Relaxed structures: In4Hf2SnO12

In In4Hf2SnO12, every Sn atom was replaced by Si, Ge, W or Pb. Each began in the structure of In4Hf2SnO12, and the atoms and the lattice relaxed within its symmetry.

In4Hf2SiO12 (P1), relaxed in PBEsol (VASP):
19
Lattice="5.9329 0.0446 0.0557 -0.9705 6.2418 0.0739 -0.954 -1.1754 5.9595" pbc="T T T"
In 5.881 0.153 0.167
O 4.554 1.888 0.201
O 2.022 3.55 1.066
In 2.744 1.51 1.178
In -0.253 3.109 1.579
O 0.694 1.244 1.856
O 4.719 5.081 1.945
O 2.748 -0.155 2.433
In 2.895 4.406 2.873
O 3.885 2.456 2.961
Hf 0.964 -0.213 3.396
O 0.528 3.976 3.351
O 4.983 0.373 4.116
O 2.042 1.558 4.433
Si 3.839 1.583 4.503
O 2.621 4.234 4.996
Hf 0.913 3.224 5.175
O -1.108 2.633 5.331
O 1.051 -1.001 5.47

In4Hf2GeO12 (P1), relaxed in PBEsol (VASP):
19
Lattice="6.0539 0.0283 0.0506 -1.0077 6.2251 0.0722 -0.9758 -1.1715 5.97" pbc="T T T"
In 6.021 0.108 0.129
O 4.614 1.805 0.232
O 2.075 3.586 1.083
In 2.761 1.526 1.164
In -0.266 3.095 1.58
O 0.712 1.237 1.823
O 4.817 5.054 1.919
O 2.828 -0.096 2.515
O 3.941 2.484 2.892
In 2.972 4.449 2.862
Hf 0.991 -0.219 3.392
O 0.504 3.973 3.355
O 5.126 0.252 4.127
O 1.929 1.529 4.435
Ge 3.859 1.536 4.491
O 2.686 4.153 4.973
Hf 0.916 3.241 5.19
O -1.09 2.628 5.406
O 1.095 -1.003 5.491

In4Hf2WO12 (P1), relaxed in PBEsol (VASP):
19
Lattice="6.135 0.035 0.0137 -1.0165 6.1451 0.0082 -1.0257 -1.2263 6.0999" pbc="T T T"
In 6.076 0.073 0.057
O 4.645 1.752 0.166
In 2.78 1.55 1.146
O 2.078 3.669 1.066
In -0.246 3.043 1.565
O 4.904 4.989 1.815
O 0.76 1.2 1.85
O 4.009 2.509 2.779
In 3.019 4.47 2.846
O 2.951 0.128 2.897
O 0.564 3.968 3.379
Hf 0.917 -0.229 3.451
O 5.138 0.096 4.196
W 3.692 1.503 4.436
O 1.68 1.423 4.512
O 2.89 3.596 4.917
Hf 0.86 3.187 5.265
O -1.007 2.381 5.391
O 1.097 -1.053 5.641

In4Hf2PbO12 (P1), relaxed in PBEsol (VASP):
19
Lattice="6.3709 0.0225 0.0141 -1.0684 6.1522 0.0365 -1.0623 -1.1973 6.0307" pbc="T T T"
O 4.823 1.623 0.267
In 2.857 1.577 1.112
O 2.285 3.681 1.086
In -0.299 3.025 1.584
O 0.801 1.216 1.749
O 5.081 5.014 1.806
O 4.175 2.574 2.687
O 3.01 0.056 2.751
In 3.204 4.529 2.831
Hf 0.972 -0.231 3.368
O 0.465 3.943 3.353
O 5.436 -0.092 4.139
Pb 3.838 1.483 4.437
O 1.579 1.438 4.483
O 2.86 3.823 4.889
Hf 0.899 3.23 5.236
O 1.194 -1.009 5.581
O -1.051 2.578 5.591
In -2.1 4.926 6.061

In4Hf2GeO12 (P1), held on the lattice of In4Hf2SnO12, relaxed in r2SCAN (VASP):
19
Lattice="6.256 -0.0084 0.0141 -1.079 6.2046 0.0417 -1.0372 -1.196 5.9903" pbc="T T T"
In -0.017 0.06 0.059
O 4.74 1.76 0.191
O 2.187 3.565 1.034
In 2.837 1.502 1.136
In -0.344 3.052 1.583
O 0.731 1.228 1.788
O 4.923 4.987 1.865
O 2.859 -0.144 2.489
In 3.049 4.441 2.823
O 4.03 2.427 2.895
O 0.457 3.923 3.33
Hf 1.016 -0.234 3.379
O 5.265 0.179 4.106
O 1.976 1.486 4.418
Ge 3.971 1.471 4.487
O 2.684 4.11 4.931
Hf 0.914 3.19 5.166
O -1.155 2.593 5.438
O 1.089 -1.029 5.486

In4Hf2GeO12 (P1), held on the lattice of In4Hf2SnO12, relaxed in PBEsol (VASP):
19
Lattice="6.2598 -0.0063 0.013 -1.0776 6.1904 0.04 -1.0394 -1.1954 5.9829" pbc="T T T"
In -0.01 0.056 0.054
O 4.742 1.755 0.186
O 2.17 3.564 1.044
In 2.837 1.502 1.138
In -0.33 3.048 1.565
O 0.734 1.218 1.785
O 4.934 4.977 1.857
O 2.869 -0.132 2.515
In 3.064 4.437 2.818
O 4.03 2.424 2.877
O 0.441 3.917 3.33
Hf 1.015 -0.239 3.385
O 5.275 0.172 4.097
O 1.958 1.485 4.412
Ge 3.966 1.462 4.469
O 2.687 4.093 4.921
Hf 0.915 3.178 5.155
O -1.154 2.586 5.422
O 1.097 -1.025 5.483
